Relaxed structures: Na3BN2

One point defect at a time was put into Na3BN2: Na vacancy (4-fold site); N interstitial. The perfect cell has 24 atoms. Its lattice was held, and the atoms relaxed.

Na3BN2 (P21/c), relaxed in r2SCAN (VASP):
{"group": "P2_1/c", "cell": {"a": 5.673, "b": 7.879, "c": 7.808, "beta": 111.32}, "sites": [["B", "4e", 0.2142, 0.6782, 0.1764], ["N", "4e", 0.0095, 0.7202, 0.6297], ["N", "4e", 0.4177, 0.5753, 0.2235], ["Na", "4e", 0.2405, 0.52, 0.8776], ["Na", "4e", 0.2522, 0.5315, 0.4917], ["Na", "4e", 0.2565, 0.2082, 0.6857]]}

Na3BN2 (P21/c), relaxed in PBEsol (VASP):
{"group": "P2_1/c", "cell": {"a": 5.685, "b": 7.915, "c": 7.827, "beta": 111.31}, "sites": [["B", "4e", 0.214, 0.6779, 0.1763], ["N", "4e", 0.0094, 0.7197, 0.6295], ["N", "4e", 0.4175, 0.5742, 0.2236], ["Na", "4e", 0.2398, 0.5214, 0.8778], ["Na", "4e", 0.2509, 0.5322, 0.4915], ["Na", "4e", 0.2589, 0.2086, 0.6866]]}

A neutral Na vacancy (4-fold site) in Na3BN2 (P21/c), 24-atom cell, spin-polarized, relaxed in r2SCAN (VASP):
23
Lattice="-5.6732 0 0.0007 -2.8359 0 -7.2731 0 -7.8788 0" pbc="T T T"
Na -4.272 -7.629 -7.248
Na -4.483 -4.226 -6.37
N -3.092 -1.661 -6.344
B -7.731 -2.438 -5.967
N -6.71 -3.234 -5.61
N -5.89 -7.395 -5.299
Na -5.062 -1.667 -4.973
B -4.994 -6.491 -4.887
Na -2.506 -7.701 -4.646
N -4.053 -5.631 -4.466
Na -2.803 -3.742 -3.725
Na -5.759 -4.172 -3.577
Na -5.963 -7.853 -2.779
N -4.57 -2.25 -2.648
B -3.543 -1.43 -2.354
Na -3.347 -6.245 -2.273
N -2.533 -0.588 -2.047
N -1.792 -4.533 -1.595
B -0.773 -5.378 -1.346
Na -0.97 -2.313 -1.328
N -5.418 -6.2 -1.097
Na -4.064 -3.963 -0.729
Na -4.214 -0.101 -0.047

A neutral Na vacancy (4-fold site) in Na3BN2 (P21/c), 24-atom cell, spin-polarized, relaxed in PBEsol (VASP):
23
Lattice="-5.685 0 0.0009 -2.8414 0 -7.2914 0 -7.9151 0" pbc="T T T"
Na -4.285 -7.666 -7.27
Na -4.493 -4.266 -6.37
N -3.095 -1.665 -6.371
B -7.745 -2.447 -5.978
N -6.73 -3.255 -5.609
N -5.898 -7.435 -5.321
Na -5.079 -1.679 -5.002
B -5 -6.526 -4.897
Na -2.504 -7.714 -4.678
N -4.06 -5.661 -4.466
Na -2.804 -3.768 -3.736
Na -5.755 -4.203 -3.583
Na -5.971 -7.874 -2.795
N -4.578 -2.257 -2.659
B -3.547 -1.431 -2.365
Na -3.36 -6.274 -2.272
N -2.535 -0.585 -2.053
N -1.803 -4.549 -1.589
B -0.779 -5.401 -1.344
Na -0.977 -2.329 -1.335
N -5.434 -6.231 -1.097
Na -4.068 -3.971 -0.721
Na -4.232 -0.101 -0.044

A neutral N interstitial in Na3BN2 (P21/c), 24-atom cell, spin-polarized, relaxed in r2SCAN (VASP):
25
Lattice="-5.6732 0 0.0007 -2.8359 0 -7.2731 0 -7.8788 0" pbc="T T T"
Na -4.249 -7.602 -7.156
Na -4.503 -4.094 -6.385
N -3.158 -1.768 -6.332
Na -7.501 -5.569 -6.012
B -7.783 -2.563 -6.041
N -6.745 -3.369 -5.747
N -5.936 -7.254 -5.332
B -4.914 -6.466 -4.957
Na -5.241 -1.659 -4.957
Na -2.509 -0.039 -4.793
N -3.857 -5.703 -4.611
Na -2.754 -3.643 -3.75
Na -5.703 -4.211 -3.6
N -2.099 -1.246 -2.925
Na -5.865 -7.797 -2.809
N -4.594 -2.281 -2.653
B -3.463 -1.552 -2.483
Na -3.285 -6.216 -2.32
N -2.619 -0.576 -1.734
N -1.695 -4.597 -1.621
B -0.674 -5.417 -1.308
Na -0.838 -2.406 -1.309
N -5.317 -6.229 -0.993
Na -3.916 -3.842 -0.926
Na -4.234 -0.347 -0.115

A neutral N interstitial in Na3BN2 (P21/c), 24-atom cell, spin-polarized, relaxed in PBEsol (VASP):
25
Lattice="-5.685 0 0.0009 -2.8414 0 -7.2914 0 -7.9151 0" pbc="T T T"
Na -4.265 -7.646 -7.181
Na -4.518 -4.135 -6.407
N -3.155 -1.772 -6.366
B -7.794 -2.578 -6.062
Na -7.52 -5.589 -6.014
N -6.757 -3.393 -5.755
N -5.948 -7.298 -5.348
B -4.92 -6.505 -4.971
Na -5.236 -1.68 -4.996
Na -2.509 -0.056 -4.801
N -3.861 -5.736 -4.618
Na -2.747 -3.658 -3.763
Na -5.692 -4.243 -3.613
N -2.115 -1.194 -2.888
Na -5.843 -7.833 -2.831
N -4.597 -2.319 -2.7
B -3.484 -1.561 -2.487
Na -3.296 -6.239 -2.313
N -2.681 -0.582 -1.697
N -1.703 -4.608 -1.63
B -0.685 -5.441 -1.313
Na -0.825 -2.416 -1.331
N -5.343 -6.266 -0.991
Na -3.913 -3.827 -0.928
Na -4.255 -0.319 -0.086
